Trigonal InSc2AlO6 from first principles

InSc2AlO6 was derived from InGa2AlO6 (R3; itself made from Al2O3 by substitution) by replacing Ga by Sc.

How was it computed?
LDA: plane-wave DFT (our DFT code), gave the structure
PBE0: hybrid DFT (VASP), at the LDA geometry
MACE-MPA-0: machine-learned potential, relaxed for itself

Computing times, on virtual CPUs of a shared Intel Xeon (Granite Rapids) server
Method | k-points | One run
LDA (our DFT code) | 6×6×6 | 65 s on 1 CPU
r2SCAN (GPAW) | 6×6×6 | not given
PBE0 (VASP) | 3×3×3 | not given
MACE-MPA-0 | n/a | under 1 s on 1 CPU
One run is the wall time to compute the 10-atom cell from scratch, at fixed geometry with those k-points, plus any analysis of its bands, orbitals and charges, which differs between methods.

Where are the atoms?
The crystal is trigonal (R3). Its primitive cell in POSCAR format:
InSc2AlO6
1.0
2.5808 1.49 4.6142
-2.5808 1.49 4.6142
0 -2.9801 4.6142
O Al Sc In
6 1 2 1
Direct
0.2038 0.9666 0.576
0.4744 0.7411 0.0565
0.576 0.2038 0.9666
0.9666 0.576 0.2038
0.0565 0.4744 0.7411
0.7411 0.0565 0.4744
0.848 0.848 0.848
0.356 0.356 0.356
0.1429 0.1429 0.1429
0.6348 0.6348 0.6348

Sc has 6 O at 2.01 to 2.17 Å; Al has 6 O at 1.88 to 1.96 Å; In has 6 O at 2.10 to 2.27 Å.

What does the calculation predict?
Band gap (eV): LDA gives 3.69, PBE0 gives 6.23
Formation energy (eV/atom): LDA gives −3.228, MACE-MPA-0 gives −3.019
Volume per atom (Å³): LDA gives 10.65, MACE-MPA-0 gives 11.36
Bulk modulus (GPa): LDA gives 202, MACE-MPA-0 gives 168
Harmonic-mean electron mass (m_e): LDA gives 0.490
Shear modulus (GPa): LDA gives 94, MACE-MPA-0 gives 84

In LDA the gap is nearly direct; the valence edge is mainly O p.

What is known of its stability?
At 0 K, LDA finds no imaginary vibration at the zone centre.